Computed properties of NaTaBr6 (C2/m)

The starting structure is a calculated one from the Alexandria database (agm005745820).

rev-vdW-DF2: plane-wave DFT (VASP), gave the structure
HSE06+D3(BJ): hybrid DFT (VASP), relaxed for itself
PET-OMAD-S+D3(BJ): machine-learned potential, relaxed for itself

Computing times, on virtual CPUs of a shared Intel Xeon server
Method | k-points | One run
rev-vdW-DF2 (VASP) | 5×5×4 | not given
r2SCAN+D3(BJ) (GPAW) | 5×5×4 | 9.1 min on 8 CPUs
MN15-L (VASP) | 5×5×4 | not given
DD-RSH-CAM (VASP) | 3×3×2 | not given
HSE06+D3(BJ) (VASP) | 3×3×3 | not given
PET-OMAD-S+D3(BJ) | n/a | under 1 s on 1 CPU
One run is the wall time to compute the 8-atom cell from scratch, at fixed geometry with those k-points, plus any analysis of its bands, orbitals and charges, which differs between methods. One run of DD-RSH-CAM (VASP) leaves out the run for its permittivity. Semilocal runs correct the energies, forces and stresses of HSE06+D3(BJ) (VASP) for a coarse k-mesh, and a single run's time leaves them out.

The formation energy's elemental references include the Br2 molecule. HSE06+D3(BJ) (VASP): In tests on layered crystals, this functional made a layer's own lattice about 1% too small, and put the layers about 3% too close. The HSE06+D3(BJ) k-mesh is coarse, which can put its gap about 0.05 eV off.

The crystal is monoclinic (C2/m). Its primitive cell in POSCAR format:
NaTaBr6
1.0
3.4671 -5.604 0.0349
3.4671 5.604 0.0349
-2.1048 0 6.3402
Na Br Ta
1 6 1
Direct
0 0 0
0.2561 0.2561 0.7113
0.7439 0.7439 0.2887
0.8683 0.5429 0.7349
0.1317 0.4571 0.2651
0.4571 0.1317 0.2651
0.5429 0.8683 0.7349
0.5 0.5 0.5

Band gap (eV): rev-vdW-DF2 gives 1.79, HSE06+D3(BJ) gives 2.81
Formation energy (eV/atom): rev-vdW-DF2 gives −1.314, HSE06+D3(BJ) gives −1.350, PET-OMAD-S+D3(BJ) gives −1.289
Volume per atom (Å³): rev-vdW-DF2 gives 30.90, HSE06+D3(BJ) gives 29.63, PET-OMAD-S+D3(BJ) gives 28.46
Bulk modulus (GPa): rev-vdW-DF2 gives 13, PET-OMAD-S+D3(BJ) gives 16

In rev-vdW-DF2 the gap is indirect; the valence edge is mainly Br p; the conduction edge is mainly Ta d. The hybrid DD-RSH-CAM in the program VASP disagrees on the band gap, giving 3.65 eV.

At 0 K, r2SCAN+D3(BJ) in the program GPAW finds no imaginary vibration at the zone centre, though PET-OMAD-S+D3(BJ) finds it unstable, with imaginary vibration in a supercell of 64 atoms (down to 27i cm⁻¹).